Trigonal As2SbTe3 from first principles

As2SbTe3 was modelled from Bi2SbTe3 (P-3m1) by replacing Bi by As.

How was it computed?
We optimised the atoms and lattice with plane-wave r2SCAN+rVV10 in VASP, keeping the symmetry.

Computing times, on virtual CPUs of a shared Intel Xeon server
Method | k-points | One run
r2SCAN+rVV10 (VASP) | 8×8×1 | 4.3 min on 8 CPUs
One run is the wall time to compute the 12-atom cell from scratch, at fixed geometry with those k-points, plus any analysis of its bands, orbitals and charges, which differs between methods.

Where are the atoms?
The crystal is trigonal (P-3m1). Its primitive cell in extended XYZ format, in Å:
12
Lattice="0 3.5682 2.0601 0 -3.5682 2.0601 23.3521 0 0" pbc="T T T"
Sb 12.485 -1.189 2.06
Sb 10.867 1.189 2.06
Te 8.221 0 0
Te 15.131 0 0
Te 1.467 -1.189 2.06
Te 21.885 1.189 2.06
Te 18.507 -1.189 2.06
Te 4.846 1.189 2.06
As 3.02 0 0
As 20.332 0 0
As 6.643 -1.189 2.06
As 16.709 1.189 2.06

What does the calculation predict?
Method | Formation energy (eV/atom) | Volume per atom (Å³)
r2SCAN+rVV10 | 0.011 | 28.61

It has no band gap in r2SCAN+rVV10.